Tetragonal Cs3CdCl5 from first principles

This crystal was built from Cs3ZnCl5 (I4/mcm) by replacing Zn by Cd.

How was it computed?
We optimised the atoms and lattice with plane-wave PBEsol in VASP, keeping the symmetry. We then ran the hybrid HSE06@PBE (GPAW) on the result. For comparison we relaxed it with the machine-learned potential SevenNet-l3i5+D3(BJ).

Computing times, on virtual CPUs of a shared server
Method | k-points | One run
PBEsol (VASP) | 3×3×3 | not given
r2SCAN (Quantum ESPRESSO) | 3×3×3 | 6.9 min on 12 CPUs
HSE06@PBE (GPAW) | 2×2×2 | not given
SevenNet-l3i5+D3(BJ) | n/a | under 1 s on 1 CPU
One run is the wall time to compute the 18-atom cell from scratch, at fixed geometry with those k-points, plus any analysis of its bands, orbitals and charges, which differs between methods.

Where are the atoms?
data_Cs3CdCl5
_symmetry_space_group_name_H-M 'I4/mcm'
_symmetry_Int_Tables_number 140
_cell_length_a 9.079
_cell_length_b 9.079
_cell_length_c 15.139
_cell_angle_alpha 90
_cell_angle_beta 90
_cell_angle_gamma 90
loop_
_atom_site_label
_atom_site_fract_x
_atom_site_fract_y
_atom_site_fract_z
Cl1 0.3491 0.1509 0.151
Cl2 0 0 0
Cd1 0 0.5 0.25
Cs1 0.1593 0.3407 0
Cs2 0 0 0.25

Cd has 4 Cl at 2.45 Å.

What does the calculation predict?
Band gap (eV): PBEsol gives 3.55, HSE06@PBE gives 5.00
Formation energy (eV/atom): PBEsol gives −1.745, SevenNet-l3i5+D3(BJ) gives −1.850
Volume per atom (Å³): PBEsol gives 34.67, SevenNet-l3i5+D3(BJ) gives 35.72
Bulk modulus (GPa): PBEsol gives 13, SevenNet-l3i5+D3(BJ) gives 12
Harmonic-mean electron mass (m_e): PBEsol gives 0.505
Shear modulus (GPa): PBEsol gives 7, SevenNet-l3i5+D3(BJ) gives 7

In PBEsol the gap is direct; the valence edge is mainly Cl p; the conduction edge is mainly Cd s, Cl p and Cl s. Local-orbital PBE in the program CP2K disagrees on the volume per atom, giving 39.31 Å³.

What is known of its stability?
At 0 K, PBEsol finds no imaginary vibration at the zone centre, though SevenNet-l3i5+D3(BJ) finds a vibration that is very soft or unstable.